Relaxed structures: NbRu2Fe

One point defect at a time was put into NbRu2Fe: Nb vacancy; Ru vacancy. The perfect cell has 32 atoms. Its lattice was held, and the atoms relaxed.

NbRu2Fe (P4/mmm), spin-polarized, relaxed in r2SCAN (our DFT code):
{"group": "P4/mmm", "cell": {"a": 3.116, "c": 6.011}, "sites": [["Fe", "1b", 0, 0, 0.5], ["Nb", "1a", 0, 0, 0], ["Ru", "2h", 0.5, 0.5, 0.257]]}

NbRu2Fe (P4/mmm), spin-polarized, relaxed in LDA (our DFT code):
{"group": "P4/mmm", "cell": {"a": 3.084, "c": 5.806}, "sites": [["Fe", "1b", 0, 0, 0.5], ["Nb", "1a", 0, 0, 0], ["Ru", "2h", 0.5, 0.5, 0.2624]]}

NbRu2Fe (P4/mmm), spin-polarized, relaxed in r2SCAN+rVV10 (our DFT code):
{"group": "P4/mmm", "cell": {"a": 3.107, "c": 5.993}, "sites": [["Fe", "1b", 0, 0, 0.5], ["Nb", "1a", 0, 0, 0], ["Ru", "2h", 0.5, 0.5, 0.2575]]}

A neutral Nb vacancy in NbRu2Fe (P4/mmm), 32-atom cell, spin-polarized, relaxed in r2SCAN (our DFT code):
{"group": "I4/mmm", "cell": {"a": 8.813, "c": 12.021}, "sites": [["Fe", "4d", 0, 0.5, 0.25], ["Fe", "4e", 0, 0, 0.2452], ["Fe", "8f", 0.25, 0.25, 0.25], ["Nb", "2b", 0, 0, 0.5], ["Nb", "4c", 0, 0.5, 0], ["Nb", "8h", 0.2403, 0.2403, 0], ["Ru", "16n", 0, 0.2486, 0.3723], ["Ru", "16n", 0, 0.251, 0.1297]]}

A neutral Nb vacancy in NbRu2Fe (P4/mmm), 32-atom cell, spin-polarized, relaxed in PBEsol (Quantum ESPRESSO):
{"group": "I4/mmm", "cell": {"a": 8.767, "c": 11.795}, "sites": [["Fe", "4d", 0, 0.5, 0.25], ["Fe", "4e", 0, 0, 0.2454], ["Fe", "8f", 0.25, 0.25, 0.25], ["Nb", "2b", 0, 0, 0.5], ["Nb", "4c", 0, 0.5, 0], ["Nb", "8h", 0.2415, 0.2415, 0], ["Ru", "16n", 0, 0.2484, 0.3711], ["Ru", "16n", 0, 0.2487, 0.1301]]}

A neutral Nb vacancy in NbRu2Fe (P4/mmm), 32-atom cell, spin-polarized, relaxed in LDA (our DFT code):
{"group": "I4/mmm", "cell": {"a": 8.722, "c": 11.611}, "sites": [["Fe", "4d", 0, 0.5, 0.25], ["Fe", "4e", 0, 0, 0.2441], ["Fe", "8f", 0.25, 0.25, 0.25], ["Nb", "2b", 0, 0, 0.5], ["Nb", "4c", 0, 0.5, 0], ["Nb", "8h", 0.2418, 0.2418, 0], ["Ru", "16n", 0, 0.2476, 0.37], ["Ru", "16n", 0, 0.2478, 0.131]]}

A neutral Nb vacancy in NbRu2Fe (P4/mmm), 32-atom cell, spin-polarized, relaxed in r2SCAN+rVV10 (our DFT code):
{"group": "I4/mmm", "cell": {"a": 8.789, "c": 11.986}, "sites": [["Fe", "4d", 0, 0.5, 0.25], ["Fe", "4e", 0, 0, 0.2454], ["Fe", "8f", 0.25, 0.25, 0.25], ["Nb", "2b", 0, 0, 0.5], ["Nb", "4c", 0, 0.5, 0], ["Nb", "8h", 0.2403, 0.2403, 0], ["Ru", "16n", 0, 0.2487, 0.3722], ["Ru", "16n", 0, 0.2506, 0.1298]]}

A neutral Ru vacancy in NbRu2Fe (P4/mmm), 32-atom cell, spin-polarized, relaxed in r2SCAN (our DFT code):
{"group": "I4mm", "cell": {"a": 8.813, "c": 12.021}, "sites": [["Fe", "8d", 0, 0.2414, 0.2462], ["Fe", "8d", 0, 0.2504, 0.7506], ["Nb", "8d", 0, 0.2463, 0.0022], ["Nb", "8d", 0, 0.2513, 0.4994], ["Ru", "2a", 0, 0, 0.3729], ["Ru", "2a", 0, 0, 0.6294], ["Ru", "2a", 0, 0, 0.8741], ["Ru", "4b", 0, 0.5, 0.1304], ["Ru", "4b", 0, 0.5, 0.3735], ["Ru", "8c", 0.249, 0.249, 0.3705], ["Ru", "8c", 0.2496, 0.2496, 0.1276]]}

A neutral Ru vacancy in NbRu2Fe (P4/mmm), 32-atom cell, spin-polarized, relaxed in PBEsol (Quantum ESPRESSO):
{"group": "I4mm", "cell": {"a": 8.767, "c": 11.795}, "sites": [["Fe", "8d", 0, 0.2385, 0.2437], ["Fe", "8d", 0, 0.25, 0.7516], ["Nb", "8d", 0, 0.2462, 0.0033], ["Nb", "8d", 0, 0.2515, 0.499], ["Ru", "2a", 0, 0, 0.3717], ["Ru", "2a", 0, 0, 0.6303], ["Ru", "2a", 0, 0, 0.8726], ["Ru", "4b", 0, 0.5, 0.1324], ["Ru", "4b", 0, 0.5, 0.3721], ["Ru", "8c", 0.2486, 0.2486, 0.3694], ["Ru", "8c", 0.2488, 0.2488, 0.6295]]}

A neutral Ru vacancy in NbRu2Fe (P4/mmm), 32-atom cell, spin-polarized, relaxed in LDA (our DFT code):
{"group": "I4mm", "cell": {"a": 8.722, "c": 11.611}, "sites": [["Fe", "8d", 0, 0.2352, 0.2419], ["Fe", "8d", 0, 0.2495, 0.7524], ["Nb", "8d", 0, 0.2462, 0.0041], ["Nb", "8d", 0, 0.2519, 0.4987], ["Ru", "2a", 0, 0, 0.3707], ["Ru", "2a", 0, 0, 0.6308], ["Ru", "2a", 0, 0, 0.8721], ["Ru", "4b", 0, 0.5, 0.1344], ["Ru", "4b", 0, 0.5, 0.3708], ["Ru", "8c", 0.2481, 0.2481, 0.6311], ["Ru", "8c", 0.2484, 0.2484, 0.3682]]}

A neutral Ru vacancy in NbRu2Fe (P4/mmm), 32-atom cell, spin-polarized, relaxed in r2SCAN+rVV10 (our DFT code):
{"group": "I4mm", "cell": {"a": 8.789, "c": 11.986}, "sites": [["Fe", "8d", 0, 0.2412, 0.2461], ["Fe", "8d", 0, 0.2503, 0.7506], ["Nb", "8d", 0, 0.2461, 0.0023], ["Nb", "8d", 0, 0.2514, 0.4994], ["Ru", "2a", 0, 0, 0.3726], ["Ru", "2a", 0, 0, 0.6294], ["Ru", "2a", 0, 0, 0.8738], ["Ru", "4b", 0, 0.5, 0.1306], ["Ru", "4b", 0, 0.5, 0.3732], ["Ru", "8c", 0.249, 0.249, 0.3704], ["Ru", "8c", 0.2497, 0.2497, 0.1278]]}
